Crystal record: Ti2NiPd2 (Cm)

This crystal was derived from Ti2Pt3 (C2/m) by replacing Pt by Ni, then replacing 66.7% of the Ni by Pd in an ordered pattern.

We optimised the atoms and lattice with plane-wave PBEsol, keeping the symmetry. For comparison we relaxed it with the machine-learned potential PET-OMat-S and r2SCAN.

Computing times, on virtual CPUs of a shared AMD EPYC server
Method | k-points | One run
PBEsol | 12×12×9 | 1.9 min on 1 CPU
r2SCAN | 12×12×9 | 2 min on 1 CPU
PET-OMat-S | n/a | under 1 s on 1 CPU
One run is the wall time to compute the 5-atom cell from scratch, at fixed geometry with those k-points, plus any analysis of its bands, orbitals and charges, which differs between methods.

The properties listed below are for a state with no moment on Ni. The density of states is a broadened average over interpolated bands, and can be 20% or more from the value at the Fermi level itself. A review of the runs doubts the density of states from r2SCAN, as this method may have relaxed the cell to another structure than the given one.

Monoclinic, Cm (No. 8), with a = 8.568 Å, b = 3.660 Å, c = 6.150 Å, β = 133.0°
Ti 2a (0.417, 0, 0.212), 2a (0.574, 0, 0.785)
Pd 2a (0.009, 0, 0.009), 2a (0.194, 0, 0.598)
Ni 2a (0.806, 0, 0.396)

Property | PBEsol | PET-OMat-S | r2SCAN
Formation energy (eV/atom) | −0.507 | −0.491 | −0.489
Volume per atom (Å³) | 14.10 | 14.69 | 14.43
Bulk modulus (GPa) | 180 | 154 | 171
Density of states within 0.4 eV of E_F (states/eV per atom) | 0.92 | n/a | 0.77
Shear modulus (GPa) | 42 | 40 | 43
Debye temperature from elasticity (K) | 307 | 301 | 312

It has no band gap in PBEsol, and the states at the Fermi level are mainly Ti d. The hybrid HSE06 in a DFT program has no result, as it relaxes the crystal to another structure.

At 0 K, PBEsol finds no imaginary vibration at the zone centre. Its PBEsol energy of mixing from Ti2Ni3 and Ti2Pd3 in the C2/m structure is +23 meV/atom.